SnSi5 (P2/c)

SnSi5 was built from GeSi5 (P2/c; itself made from Si by substitution) by replacing Ge by Sn.

Method
r2SCAN: meta-GGA DFT (our DFT code), gave the structure
HSE06: hybrid DFT (our DFT code), at the r2SCAN geometry
PBEsol: plane-wave DFT (our DFT code), relaxed for itself
PET-OMat-S: machine-learned potential, relaxed for itself

Computing times, on virtual CPUs of a shared AMD EPYC server
Method | k-points | One run
r2SCAN (our DFT code) | 5×4×5 | 60 s on 1 CPU
r2SCAN (GPAW) | 5×4×5 | not given
PBEsol (our DFT code) | 5×4×5 | 33 s on 1 CPU
TPSS (VASP) | 5×4×5 | not given
OFR2 (VASP) | 5×4×5 | not given
SCAN0 (VASP) | 3×3×3 | not given
HSE06 (our DFT code) | 3×3×3 | 55 s on 1 CPU
PET-OMat-S | n/a | under 1 s on 1 CPU
One run is the wall time to compute the 12-atom cell from scratch, at fixed geometry with those k-points, plus any analysis of its bands, orbitals and charges, which differs between methods.

The hardness isn't simulated, but is estimated as 0.151 times the shear modulus, by Teter's empirical rule. In tests on known covalent crystals, that was typically within 20% of the measured hardness, and at times 50% off. It leaves out the hardening of real samples by alloying, dopants and other defects.

Structure
Monoclinic, P2/c (No. 13), with a = 5.627 Å, b = 5.628 Å, c = 8.880 Å, β = 108.4°
Si 4g (0.322, 0.610, 0.419), 2e (0, 0.368, 1/4), 4g (0.148, 0.141, 0.075)
Sn 2f (1/2, 0.116, 3/4)

Properties
Property | r2SCAN | HSE06 | PBEsol | PET-OMat-S
Band gap (eV) | 0.42 | 0.78 | 0.14 | n/a
Formation energy (eV/atom) | 0.087 | n/a | 0.078 | 0.085
Volume per atom (Å³) | 22.24 | n/a | 22.06 | 22.55
Bulk modulus (GPa) | n/a | n/a | 81 | 75
Vickers hardness estimate (GPa) | n/a | n/a | 7.8 | 7.4
Harmonic-mean electron mass (m_e) | 0.281 | n/a | n/a | n/a

In r2SCAN the gap is direct; the valence edge is mainly Si p and Sn p; the conduction edge is mainly Si p and Si s. SCAN0 typically makes a semiconductor's gap 0.7 eV too wide. The hybrid SCAN0 in the program VASP disagrees on the band gap, giving 1.53 eV.

Stability
At 0 K, PBEsol finds no imaginary vibration at the zone centre. In r2SCAN it is unstable against its elements.